Relaxed structures: YIn

One point defect at a time was put into YIn: In vacancy; Y-on-In antisite; C interstitial. The perfect cell has 32 atoms. Its lattice was held, and the atoms relaxed.

YIn (Pm-3m), relaxed in r2SCAN:
{"group": "Pm-3m", "cell": {"a": 3.754}, "sites": [["In", "1b", 0.5, 0.5, 0.5], ["Y", "1a", 0, 0, 0]]}

YIn (Pm-3m), relaxed in r2SCAN+SOC:
{"group": "Pm-3m", "cell": {"a": 3.752}, "sites": [["In", "1b", 0.5, 0.5, 0.5], ["Y", "1a", 0, 0, 0]]}

A neutral In vacancy in YIn (Pm-3m), 32-atom cell, relaxed in r2SCAN:
{"group": "Fm-3m", "cell": {"a": 15.014}, "sites": [["In", "4b", 0, 0, 0.5], ["In", "8c", 0.25, 0.25, 0.25], ["In", "24d", 0, 0.25, 0.25], ["In", "24e", 0, 0, 0.2451], ["Y", "32f", 0.1229, 0.1229, 0.1229], ["Y", "32f", 0.1252, 0.1252, 0.3748]]}

A neutral In vacancy in YIn (Pm-3m), 32-atom cell, relaxed in PBEsol:
{"group": "Fm-3m", "cell": {"a": 14.821}, "sites": [["In", "4b", 0, 0, 0.5], ["In", "8c", 0.25, 0.25, 0.25], ["In", "24d", 0, 0.25, 0.25], ["In", "24e", 0, 0, 0.2468], ["Y", "32f", 0.1221, 0.1221, 0.1221], ["Y", "32f", 0.1255, 0.1255, 0.3745]]}

A neutral In vacancy in YIn (Pm-3m), 32-atom cell, relaxed in r2SCAN+SOC:
{"group": "Fm-3m", "cell": {"a": 15.007}, "sites": [["In", "4b", 0, 0, 0.5], ["In", "8c", 0.25, 0.25, 0.25], ["In", "24d", 0, 0.25, 0.25], ["In", "24e", 0, 0, 0.2451], ["Y", "32f", 0.1229, 0.1229, 0.1229], ["Y", "32f", 0.1252, 0.1252, 0.3748]]}

A neutral Y-on-In antisite in YIn (Pm-3m), 32-atom cell, relaxed in r2SCAN:
{"group": "Fm-3m", "cell": {"a": 15.014}, "sites": [["In", "4b", 0, 0, 0.5], ["In", "8c", 0.25, 0.25, 0.25], ["In", "24d", 0, 0.25, 0.25], ["In", "24e", 0, 0, 0.2363], ["Y", "4a", 0, 0, 0], ["Y", "32f", 0.1229, 0.1229, 0.3771], ["Y", "32f", 0.1294, 0.1294, 0.1294]]}

A neutral Y-on-In antisite in YIn (Pm-3m), 32-atom cell, relaxed in PBEsol:
{"group": "Fm-3m", "cell": {"a": 14.821}, "sites": [["In", "4b", 0, 0, 0.5], ["In", "8c", 0.25, 0.25, 0.25], ["In", "24d", 0, 0.25, 0.25], ["In", "24e", 0, 0, 0.2386], ["Y", "4a", 0, 0, 0], ["Y", "32f", 0.1233, 0.1233, 0.3767], ["Y", "32f", 0.1285, 0.1285, 0.1285]]}

A neutral Y-on-In antisite in YIn (Pm-3m), 32-atom cell, relaxed in r2SCAN+SOC:
{"group": "Fm-3m", "cell": {"a": 15.007}, "sites": [["In", "4b", 0, 0, 0.5], ["In", "8c", 0.25, 0.25, 0.25], ["In", "24d", 0, 0.25, 0.25], ["In", "24e", 0, 0, 0.2363], ["Y", "4a", 0, 0, 0], ["Y", "32f", 0.123, 0.123, 0.377], ["Y", "32f", 0.1294, 0.1294, 0.1294]]}

A neutral C interstitial in YIn (Pm-3m), 32-atom cell, relaxed in r2SCAN:
{"group": "I4/mmm", "cell": {"a": 10.617, "c": 15.014}, "sites": [["C", "2a", 0, 0, 0], ["In", "4e", 0, 0, 0.1481], ["In", "4e", 0, 0, 0.3776], ["In", "8g", 0, 0.5, 0.1176], ["In", "16m", 0.248, 0.248, 0.1264], ["Y", "8i", 0, 0.229, 0], ["Y", "8j", 0, 0.2514, 0.5], ["Y", "16n", 0, 0.2566, 0.2522]]}

A neutral C interstitial in YIn (Pm-3m), 32-atom cell, relaxed in PBEsol:
{"group": "Fmmm", "cell": {"a": 14.821, "b": 14.821, "c": 14.821}, "sites": [["C", "4b", 0, 0, 0.5], ["In", "8i", 0, 0, 0.1245], ["In", "8i", 0, 0, 0.351], ["In", "16j", 0.25, 0.25, 0.1157], ["In", "16m", 0, 0.2482, 0.3737], ["In", "16n", 0.2483, 0, 0.3738], ["Y", "16o", 0.1148, 0.1148, 0.5], ["Y", "16o", 0.1246, 0.1247, 0], ["Y", "32p", 0.1291, 0.129, 0.2481]]}

A neutral C interstitial in YIn (Pm-3m), 32-atom cell, relaxed in r2SCAN+SOC:
{"group": "I4/mmm", "cell": {"a": 10.612, "c": 15.007}, "sites": [["C", "2a", 0, 0, 0], ["In", "4e", 0, 0, 0.1481], ["In", "4e", 0, 0, 0.3776], ["In", "8g", 0, 0.5, 0.1176], ["In", "16m", 0.248, 0.248, 0.1264], ["Y", "8i", 0, 0.2291, 0], ["Y", "8j", 0, 0.2514, 0.5], ["Y", "16n", 0, 0.2566, 0.2522]]}
